Relaxed structures: Mg2Ni3In3

One point defect at a time was put into Mg2Ni3In3: Ni-on-Mg antisite; Mg interstitial; H interstitial. The perfect cell has 32 atoms. Its lattice was held, and the atoms relaxed.

Mg2Ni3In3 (P63/mcm), relaxed in r2SCAN:
{"group": "P6_3/mcm", "cell": {"a": 7.493, "c": 5.473}, "sites": [["In", "6g", 0, 0.2574, 0.75], ["Mg", "4d", "1/3", "2/3", 0], ["Ni", "6g", 0, 0.3937, 0.25]]}

Mg2Ni3In3 (P63/mcm), relaxed in PBEsol:
{"group": "P6_3/mcm", "cell": {"a": 7.469, "c": 5.43}, "sites": [["In", "6g", 0, 0.2564, 0.75], ["Mg", "4d", "1/3", "2/3", 0], ["Ni", "6g", 0, 0.3942, 0.25]]}

Mg2Ni3In3 (P63/mcm), relaxed in r2SCAN+rVV10:
{"group": "P6_3/mcm", "cell": {"a": 7.473, "c": 5.426}, "sites": [["In", "6g", 0, 0.2571, 0.75], ["Mg", "4d", "1/3", "2/3", 0], ["Ni", "6g", 0, 0.3939, 0.25]]}

A neutral Ni-on-Mg antisite in Mg2Ni3In3 (P63/mcm), 32-atom cell, relaxed in r2SCAN:
{"group": "P312", "cell": {"a": 7.493, "c": 10.946}, "sites": [["In", "6l", 0.0001, 0.2605, 0.3705], ["In", "6l", 0.2611, 0.0031, 0.8694], ["Mg", "1d", "1/3", "2/3", 0.5], ["Mg", "1e", "2/3", "1/3", 0], ["Mg", "1f", "2/3", "1/3", 0.5], ["Mg", "2h", "1/3", "2/3", 0.2367], ["Mg", "2i", "2/3", "1/3", 0.2474], ["Ni", "1c", "1/3", "2/3", 0], ["Ni", "6l", 0.0015, 0.392, 0.6201], ["Ni", "6l", 0.0102, 0.3966, 0.1002]]}

A neutral Ni-on-Mg antisite in Mg2Ni3In3 (P63/mcm), 32-atom cell, relaxed in PBEsol:
{"group": "P312", "cell": {"a": 7.469, "c": 10.861}, "sites": [["In", "6l", 0, 0.2593, 0.3711], ["In", "6l", 0.2594, 0.003, 0.8698], ["Mg", "1d", "1/3", "2/3", 0.5], ["Mg", "1e", "2/3", "1/3", 0], ["Mg", "1f", "2/3", "1/3", 0.5], ["Mg", "2h", "1/3", "2/3", 0.2369], ["Mg", "2i", "2/3", "1/3", 0.2473], ["Ni", "1c", "1/3", "2/3", 0], ["Ni", "6l", 0.0015, 0.3927, 0.6207], ["Ni", "6l", 0.01, 0.3977, 0.101]]}

A neutral Ni-on-Mg antisite in Mg2Ni3In3 (P63/mcm), 32-atom cell, relaxed in r2SCAN+rVV10:
{"group": "P312", "cell": {"a": 7.473, "c": 10.852}, "sites": [["In", "6l", 0, 0.2597, 0.3703], ["In", "6l", 0.2605, 0.0027, 0.8697], ["Mg", "1d", "1/3", "2/3", 0.5], ["Mg", "1e", "2/3", "1/3", 0], ["Mg", "1f", "2/3", "1/3", 0.5], ["Mg", "2h", "1/3", "2/3", 0.237], ["Mg", "2i", "2/3", "1/3", 0.2474], ["Ni", "1c", "1/3", "2/3", 0], ["Ni", "6l", 0.0016, 0.3926, 0.6199], ["Ni", "6l", 0.0097, 0.3968, 0.1016]]}

A neutral Mg interstitial in Mg2Ni3In3 (P63/mcm), 32-atom cell, relaxed in r2SCAN:
{"group": "P-31m", "cell": {"a": 7.493, "c": 10.946}, "sites": [["In", "6k", 0, 0.2623, 0.6312], ["In", "6k", 0, 0.3023, 0.1565], ["Mg", "1a", 0, 0, 0], ["Mg", "2c", "1/3", "2/3", 0], ["Mg", "2d", "1/3", "2/3", 0.5], ["Mg", "4h", "1/3", "2/3", 0.254], ["Ni", "6k", 0, 0.3561, 0.9149], ["Ni", "6k", 0, 0.3878, 0.3965]]}

A neutral Mg interstitial in Mg2Ni3In3 (P63/mcm), 32-atom cell, relaxed in PBEsol:
{"group": "P-31m", "cell": {"a": 7.469, "c": 10.861}, "sites": [["In", "6k", 0, 0.2605, 0.631], ["In", "6k", 0, 0.3016, 0.1562], ["Mg", "1a", 0, 0, 0], ["Mg", "2c", "1/3", "2/3", 0], ["Mg", "2d", "1/3", "2/3", 0.5], ["Mg", "4h", "1/3", "2/3", 0.2539], ["Ni", "6k", 0, 0.3575, 0.913], ["Ni", "6k", 0, 0.389, 0.3964]]}

A neutral Mg interstitial in Mg2Ni3In3 (P63/mcm), 32-atom cell, relaxed in r2SCAN+rVV10:
{"group": "P-31m", "cell": {"a": 7.473, "c": 10.852}, "sites": [["In", "6k", 0, 0.2619, 0.6324], ["In", "6k", 0, 0.3023, 0.1566], ["Mg", "1a", 0, 0, 0], ["Mg", "2c", "1/3", "2/3", 0], ["Mg", "2d", "1/3", "2/3", 0.5], ["Mg", "4h", "1/3", "2/3", 0.2539], ["Ni", "6k", 0, 0.3565, 0.9137], ["Ni", "6k", 0, 0.3879, 0.3977]]}

A neutral H interstitial in Mg2Ni3In3 (P63/mcm), 32-atom cell, relaxed in r2SCAN:
{"group": "C2/m", "cell": {"a": 7.493, "b": 12.979, "c": 10.946, "beta": 90.0}, "sites": [["H", "2d", 0, 0.5, 0.5], ["In", "4i", 0.2385, 0, 0.6407], ["In", "4i", 0.2395, 0.5, 0.8766], ["In", "8j", 0.1277, 0.1306, 0.8788], ["In", "8j", 0.1359, 0.1283, 0.3753], ["Mg", "4g", 0, 0.3358, 0], ["Mg", "4h", 0, 0.3361, 0.5], ["Mg", "8j", 0.0054, 0.3288, 0.2497], ["Ni", "4i", 0.0929, 0.5, 0.637], ["Ni", "4i", 0.1085, 0.5, 0.1309], ["Ni", "8j", 0.1925, 0.1964, 0.6188], ["Ni", "8j", 0.1983, 0.1958, 0.1225]]}

A neutral H interstitial in Mg2Ni3In3 (P63/mcm), 32-atom cell, relaxed in PBEsol:
{"group": "C2/m", "cell": {"a": 7.469, "b": 12.937, "c": 10.861, "beta": 90.0}, "sites": [["H", "2d", 0, 0.5, 0.5], ["In", "4i", 0.2385, 0, 0.6382], ["In", "4i", 0.2411, 0.5, 0.8772], ["In", "8j", 0.1274, 0.1299, 0.8782], ["In", "8j", 0.1353, 0.1279, 0.3752], ["Mg", "4g", 0, 0.3365, 0], ["Mg", "4h", 0, 0.3363, 0.5], ["Mg", "8j", 0.0051, 0.3282, 0.2497], ["Ni", "4i", 0.0936, 0.5, 0.6389], ["Ni", "4i", 0.1075, 0.5, 0.1331], ["Ni", "8j", 0.1928, 0.1966, 0.6186], ["Ni", "8j", 0.1984, 0.1962, 0.1218]]}

A neutral H interstitial in Mg2Ni3In3 (P63/mcm), 32-atom cell, relaxed in r2SCAN+rVV10:
{"group": "C2/m", "cell": {"a": 7.473, "b": 12.943, "c": 10.852, "beta": 90.0}, "sites": [["H", "2b", 0, 0.5, 0], ["In", "4i", 0.2386, 0, 0.8606], ["In", "4i", 0.2401, 0.5, 0.6226], ["In", "8j", 0.1275, 0.1303, 0.6216], ["In", "8j", 0.1355, 0.1281, 0.1248], ["Mg", "4g", 0, 0.3359, 0], ["Mg", "4h", 0, 0.3355, 0.5], ["Mg", "8j", 0.0053, 0.329, 0.2504], ["Ni", "4i", 0.0935, 0.5, 0.8624], ["Ni", "4i", 0.1082, 0.5, 0.3693], ["Ni", "8j", 0.1928, 0.1965, 0.8803], ["Ni", "8j", 0.1985, 0.196, 0.3769]]}
